Computed properties of Ir4MgCd2Si (Amm2)

This crystal was built from Ir4Zn3Si (I4/mmm) by replacing Zn by Cd, then replacing 33.3% of the Cd by Mg in an ordered pattern.

Our DFT code relaxed the cell in r2SCAN, with our DFT code's soft PAW datasets, plane waves to 500 eV, Gaussian smearing of 0.1 eV. A copy was also relaxed with the hybrid HSE06 (our DFT code) and PBEsol (our DFT code).

Computing times, on virtual CPUs of a shared AMD EPYC server
Method | k-points | One run
r2SCAN (our DFT code) | 5×5×5 | 3 min on 1 CPU
r2SCAN (VASP) | 5×5×5 | not given
PBEsol (our DFT code) | 5×5×5 | 1.9 min on 1 CPU
r2SCAN-L (VASP) | 5×5×5 | not given
r2SCAN+SOC (our DFT code) | 5×5×5 | 2.3 min on 4 CPUs
HSE06 (our DFT code) | 5×5×5 | 1.7 min on 8 CPUs
HSE12s (our DFT code) | 5×5×5 | 1.7 min on 8 CPUs
One run is the wall time to compute the 16-atom cell from scratch, at fixed geometry with those k-points, plus any analysis of its bands, orbitals and charges, which differs between methods.

HSE06 tends to make a metal's bands too wide and its moments too large, so a GGA is often nearer to measurement. The density of states is a broadened average over interpolated bands, and can be 20% or more from the value at the Fermi level itself.

The crystal is orthorhombic, Amm2 (No. 38), with a = 6.107 Å, b = 6.125 Å, c = 12.893 Å. Its sites are Si 2a (0, 0, 0.4975), 2b (1/2, 0, 0.0033); Mg 2a (0, 0, 0.9993), 2b (1/2, 0, 0.2537); Cd 2b (1/2, 0, 1/2), 2a (0, 0, 0.2499), 2b (1/2, 0, 0.7471), 2a (0, 0, 0.7501); Ir 8f (0.247, 0.244, 0.1121), 8f (0.248, 0.254, 0.3877).

Property | Method and value
Formation energy (eV/atom) | r2SCAN gives −0.149, HSE06 gives −0.221, PBEsol gives −0.106
Volume per atom (Å³) | r2SCAN gives 15.07, HSE06 gives 14.98, PBEsol gives 14.88
Density of states within 0.4 eV of E_F (states/eV per atom) | r2SCAN gives 0.37, HSE06 gives 0.25, PBEsol gives 0.44

It has no band gap in r2SCAN, and the states at the Fermi level are mainly Ir d. It has none in HSE06 or HSE12s either.

At 0 K, the machine-learned potential MACE-MPA-0 finds no imaginary vibration in a supercell of 64 atoms. Its r2SCAN energy of mixing from Ir4Cd3Si and Ir4Mg3Si in the I4/mmm structure is −10 meV/atom.